Tetragonal Nd2HgGeO6 from first principles

This crystal was derived from Nd2HgSiO6 (P4/mmm; itself made from NdAlO3 by substitution) by replacing Si by Ge.

How was it computed?
PBEsol: plane-wave DFT (VASP), gave the structure
MACE-MPA-0: machine-learned potential, relaxed for itself

Computing times, on virtual CPUs of a shared server
Method | k-points | One run
PBEsol (VASP) | 9×9×4 | 4.8 min on 12 CPUs
MACE-MPA-0 | n/a | under 1 s on 1 CPU
One run is the wall time to compute the 10-atom cell from scratch, at fixed geometry with those k-points, plus any analysis of its bands, orbitals and charges, which differs between methods.

A machine-learned potential finds that this structure, once disturbed, distorts and gains at least 498 meV per atom. The density of states is a broadened average over interpolated bands, and can be 20% or more from the value at the Fermi level itself. PBEsol often misses the gap of magnetic compounds like this one. PBEsol: Without U the 4f levels lie too near the Fermi level. The spins were started parallel, and another order may lie lower.

Where are the atoms?
data_Nd2HgGeO6
_symmetry_space_group_name_H-M 'P4/mmm'
_symmetry_Int_Tables_number 123
_cell_length_a 4.003
_cell_length_b 4.003
_cell_length_c 8.207
_cell_angle_alpha 90
_cell_angle_beta 90
_cell_angle_gamma 90
loop_
_atom_site_label
_atom_site_fract_x
_atom_site_fract_y
_atom_site_fract_z
O1 0 0 0.2155
O2 0 0.5 0
O3 0 0.5 0.5
Ge1 0 0 0
Nd1 0.5 0.5 0.2394
Hg1 0 0 0.5

What does the calculation predict?
Property | Method and value
Formation energy (eV/atom) | PBEsol gives −1.904, MACE-MPA-0 gives −1.916
Spin moment per atom (μB) | PBEsol gives 0.67
Volume per atom (Å³) | PBEsol gives 13.15, MACE-MPA-0 gives 13.69
Density of states at E_F (states/eV per atom) | PBEsol gives 1.24

It has no band gap in PBEsol, and the states at the Fermi level are mainly Nd f.

What is known of its stability?
At 0 K, MACE-MPA-0 finds it unstable, with imaginary vibration at the zone centre (down to 283i cm⁻¹).